Tetragonal MgIn2TiO6 from first principles

MgIn2TiO6 was built from MgLa2SiO6 (P4/mmm; itself made from LaAlO3 by substitution) by replacing Si by Ti, then replacing La by In.

Method
r2SCAN: meta-GGA DFT (VASP), gave the structure
PBEsol: plane-wave DFT (GPAW), relaxed for itself
MACE-MPA-0: machine-learned potential, relaxed for itself
PW91: plane-wave DFT (VASP), at the r2SCAN geometry

Computing times, on virtual CPUs of a shared server
Method | k-points | One run
r2SCAN (VASP) | 8×8×4 | not given
r2SCAN (GPAW) | 8×8×4 | 3.3 min on 8 CPUs
PBEsol (GPAW) | 8×8×4 | 4.2 min on 2 CPUs
PW91 (VASP) | 8×8×4 | not given
HSE06 (VASP) | 5×5×2 | not given
MACE-MPA-0 | n/a | under 1 s on 1 CPU
One run is the wall time to compute the 10-atom cell from scratch, at fixed geometry with those k-points, plus any analysis of its bands, orbitals and charges, which differs between methods.

A machine-learned potential finds that this structure, once disturbed, distorts and gains at least 460 meV per atom. The density of states is a broadened average over interpolated bands, and can be 20% or more from the value at the Fermi level itself.

Structure
The crystal is tetragonal (P4/mmm). Its primitive cell in extended XYZ format, in Å:
10
Lattice="3.7811 0 0 0 3.7811 0 0 0 7.9536" pbc="T T T"
O 1.891 0 0
O 0 1.891 0
O 0 0 1.965
O 1.891 0 3.977
O 0 1.891 3.977
O 0 0 5.989
Mg 0 0 3.977
Ti 0 0 0
In 1.891 1.891 2.392
In 1.891 1.891 5.562

Properties
Property | r2SCAN | PBEsol | MACE-MPA-0 | PW91
Formation energy (eV/atom) | −1.925 | −1.702 | −1.838 | n/a
Volume per atom (Å³) | 11.37 | 11.43 | 12.07 | n/a
Density of states at E_F (states/eV per atom) | 0.16 | 0.23 | n/a | 0.23

It has no band gap in r2SCAN, and the states at the Fermi level are mainly O p.

Stability
At 0 K, MACE-MPA-0 finds it unstable, with imaginary vibration at the zone centre (down to 205i cm⁻¹).